Orthorhombic Cu5AgSn2 from first principles

This crystal was derived from Cu5NiSn2 (Pmm2; itself made from Cu3Sn by substitution) by replacing Ni by Ag.

The geometry is from PBE (our DFT code, 420 eV cutoff) under symmetry constraints. Values from the machine-learned potential MACE-MPA-0 follow a separate relaxation.

Computing times, on virtual CPUs of a shared Intel Xeon (Granite Rapids) server
Method | k-points | One run
PBE (our DFT code) | 9×7×8 | 4.7 min on 1 CPU
r2SCAN (our DFT code) | 9×7×8 | 5.8 min on 2 CPUs
MACE-MPA-0 | n/a | under 1 s on 1 CPU
One run is the wall time to compute the 8-atom cell from scratch, at fixed geometry with those k-points, plus any analysis of its bands, orbitals and charges, which differs between methods.

The density of states is a broadened average over interpolated bands, and can be 20% or more from the value at the Fermi level itself.

Method | Formation energy (eV/atom) | Volume per atom (Å³) | Bulk modulus (GPa) | Density of states at E_F (states/eV per atom)
PBE | 0.031 | 15.49 | n/a | 0.26
MACE-MPA-0 | 0.029 | 15.30 | 94 | n/a

It has no band gap in PBE. Local-orbital BLYP in the program SIESTA disagrees on the volume per atom, giving 16.79 Å³.

At 0 K, MACE-MPA-0 finds no imaginary vibration in a supercell of 64 atoms. In PBE it is unstable against its elements.

The crystal is orthorhombic (Pmm2). Its primitive cell in POSCAR format:
Cu5AgSn2
1.0
4.3689 0 0
0 5.8475 0
0 0 4.8513
Ag Cu Sn
1 5 2
Direct
0.5 0 0.2985
0 0.7279 0.1515
0.5 0.7285 0.8383
0 0.2721 0.1515
0.5 0.2715 0.8383
0 0.5 0.6843
0.5 0.5 0.343
0 0 0.6946